Relaxed structures: Sc4Ir3RhPt4Zn4

In Sc4Ir3RhPt4Zn4, every Sc atom was replaced by Mg, Zr or Hf. Each began in the structure of Sc4Ir3RhPt4Zn4, and the atoms and the lattice relaxed within its symmetry.

Sc4Ir3RhPt4Zn4 (P-43m), relaxed in SCAN+rVV10 (VASP):
{"group": "P-43m", "cell": {"a": 6.194}, "sites": [["Ir", "3d", 0, 0, 0.5], ["Pt", "1a", 0, 0, 0], ["Pt", "3c", 0, 0.5, 0.5], ["Rh", "1b", 0.5, 0.5, 0.5], ["Sc", "4e", 0.2506, 0.2506, 0.2506], ["Zn", "4e", 0.2491, 0.2491, 0.7509]]}

Mg4Ir3RhPt4Zn4 (P-43m), relaxed in PBEsol (VASP):
{"group": "P-43m", "cell": {"a": 6.095}, "sites": [["Ir", "3d", 0, 0, 0.5], ["Mg", "4e", 0.2508, 0.2508, 0.2508], ["Pt", "1a", 0, 0, 0], ["Pt", "3c", 0, 0.5, 0.5], ["Rh", "1b", 0.5, 0.5, 0.5], ["Zn", "4e", 0.2497, 0.2497, 0.7503]]}

Mg4Ir3RhPt4Zn4 (P-43m), relaxed in SCAN+rVV10 (VASP):
{"group": "P-43m", "cell": {"a": 6.043}, "sites": [["Ir", "3d", 0, 0, 0.5], ["Mg", "4e", 0.2504, 0.2504, 0.2504], ["Pt", "1a", 0, 0, 0], ["Pt", "3c", 0, 0.5, 0.5], ["Rh", "1b", 0.5, 0.5, 0.5], ["Zn", "4e", 0.249, 0.249, 0.751]]}

Zr4Ir3RhPt4Zn4 (P-43m), unstable to distortion according to a learned potential, relaxed in PBEsol (VASP):
{"group": "P-43m", "cell": {"a": 6.324}, "sites": [["Ir", "3d", 0, 0, 0.5], ["Pt", "1a", 0, 0, 0], ["Pt", "3c", 0, 0.5, 0.5], ["Rh", "1b", 0.5, 0.5, 0.5], ["Zn", "4e", 0.2506, 0.2506, 0.7494], ["Zr", "4e", 0.2501, 0.2501, 0.2501]]}

Zr4Ir3RhPt4Zn4 (P-43m), unstable to distortion according to a learned potential, relaxed in SCAN+rVV10 (VASP):
{"group": "P-43m", "cell": {"a": 6.3}, "sites": [["Ir", "3d", 0, 0, 0.5], ["Pt", "1a", 0, 0, 0], ["Pt", "3c", 0, 0.5, 0.5], ["Rh", "1b", 0.5, 0.5, 0.5], ["Zn", "4e", 0.25, 0.25, 0.75], ["Zr", "4e", 0.2499, 0.2499, 0.2499]]}

Hf4Ir3RhPt4Zn4 (P-43m), unstable to distortion according to a learned potential, relaxed in PBEsol (VASP):
{"group": "P-43m", "cell": {"a": 6.289}, "sites": [["Hf", "4e", 0.25, 0.25, 0.25], ["Ir", "3d", 0, 0, 0.5], ["Pt", "1a", 0, 0, 0], ["Pt", "3c", 0, 0.5, 0.5], ["Rh", "1b", 0.5, 0.5, 0.5], ["Zn", "4e", 0.2509, 0.2509, 0.7491]]}

Hf4Ir3RhPt4Zn4 (P-43m), unstable to distortion according to a learned potential, relaxed in SCAN+rVV10 (VASP):
{"group": "P-43m", "cell": {"a": 6.251}, "sites": [["Hf", "4e", 0.25, 0.25, 0.25], ["Ir", "3d", 0, 0, 0.5], ["Pt", "1a", 0, 0, 0], ["Pt", "3c", 0, 0.5, 0.5], ["Rh", "1b", 0.5, 0.5, 0.5], ["Zn", "4e", 0.25, 0.25, 0.75]]}
